Relaxed structures: Mg2SSe

Films of Mg2SSe with (11-20) faces were cut to different thicknesses. Each has the bulk's composition, and bare surfaces. Indices refer to the conventional cell of the ordered crystal (R3m). On the cubic axes of the simpler crystal in which S and Se aren't told apart, (11-20) is of the type {110}. The in-plane lattice was held at the bulk's, and all atoms relaxed.

The (11-20) surface of Mg2SSe (R3m), 6.1 Å film, relaxed in LDA (VASP):
12
Lattice="7.0357 0 0 -2.3376 6.6239 0 0 0 17.0555" pbc="T T F"
Se -1.177 5.813 6.31
S 3.567 2.444 6.48
Mg 3.391 0.127 6.848
Mg 5.69 3.395 6.773
Se 0.149 2.4 8.528
Mg 2.556 3.25 8.528
S 2.45 5.711 8.528
Mg -2.254 6.478 8.528
Mg 3.391 0.127 10.208
Mg 5.69 3.395 10.283
S 3.567 2.444 10.576
Se -1.177 5.813 10.745

The (11-20) surface of Mg2SSe (R3m), 10.1 Å film, relaxed in LDA (VASP):
20
Lattice="7.0357 0 0 -2.3376 6.6239 0 0 0 21.1111" pbc="T T F"
Se -1.207 5.84 6.251
S 3.531 2.46 6.517
Mg 5.635 3.447 6.804
Mg 3.308 0.161 6.955
Mg 4.715 6.529 8.412
Se 0.106 2.433 8.51
Mg 2.5 3.288 8.515
S 2.418 5.734 8.562
S 3.583 2.435 10.556
Mg 5.881 3.233 10.556
Se -1.113 5.776 10.556
Mg 1.317 6.604 10.556
S 2.418 5.734 12.549
Se 0.106 2.433 12.601
Mg 2.5 3.288 12.596
Mg 4.715 6.529 12.699
Mg 3.308 0.161 14.156
Mg 5.635 3.447 14.307
S 3.531 2.46 14.594
Se -1.207 5.84 14.86

The (11-20) surface of Mg2SSe (R3m), 14.2 Å film, relaxed in LDA (VASP):
28
Lattice="7.0357 0 0 -2.3376 6.6239 0 0 0 25.1666" pbc="T T F"
Se -1.227 5.853 6.22
S 3.511 2.467 6.542
Mg 5.612 3.466 6.8
Mg 3.272 0.168 6.985
Mg 4.676 6.549 8.367
Se 0.083 2.448 8.503
Mg 2.477 3.304 8.531
S 2.39 5.75 8.593
Se -1.118 5.785 10.483
S 3.568 2.444 10.572
Mg 5.859 3.252 10.551
Mg 1.298 6.618 10.607
Se 0.08 2.456 12.583
Mg 2.479 3.299 12.583
S 2.418 5.747 12.583
Mg 4.711 6.554 12.583
S 3.568 2.444 14.595
Mg 5.859 3.252 14.615
Mg 1.298 6.618 14.56
Se -1.118 5.785 14.683
Mg 2.477 3.304 16.635
S 2.39 5.75 16.573
Se 0.083 2.448 16.664
Mg 4.676 6.549 16.8
Mg 3.272 0.168 18.181
Mg 5.612 3.466 18.367
S 3.511 2.467 18.625
Se -1.227 5.853 18.947

The (11-20) surface of Mg2SSe (R3m), 18.2 Å film, relaxed in LDA (VASP):
36
Lattice="7.0357 0 0 -2.3376 6.6239 0 0 0 29.2222" pbc="T T F"
Se -1.241 5.859 6.207
S 3.496 2.471 6.557
Mg 5.597 3.476 6.799
Mg 3.251 0.172 7
Mg 4.656 6.558 8.348
Se 0.07 2.455 8.499
Mg 2.463 3.31 8.545
S 2.374 5.757 8.608
Mg 5.845 3.259 10.546
Se -1.129 5.791 10.456
Mg 3.621 0 10.626
S 3.555 2.452 10.588
Mg 4.692 6.566 12.542
Se 0.068 2.465 12.576
Mg 2.465 3.31 12.598
S 2.401 5.759 12.609
Mg 3.634 0.002 14.611
S 3.563 2.451 14.611
Mg 5.848 3.262 14.611
Se -1.108 5.784 14.611
Se 0.068 2.465 16.646
Mg 2.465 3.31 16.624
S 2.401 5.759 16.613
Mg 4.692 6.566 16.68
Mg 3.621 0 18.596
S 3.555 2.452 18.634
Mg 5.845 3.259 18.676
Se -1.129 5.791 18.767
S 2.374 5.757 20.614
Se 0.07 2.455 20.723
Mg 2.463 3.31 20.677
Mg 4.656 6.558 20.874
Mg 3.251 0.172 22.222
Mg 5.597 3.476 22.423
S 3.496 2.471 22.665
Se -1.241 5.859 23.015
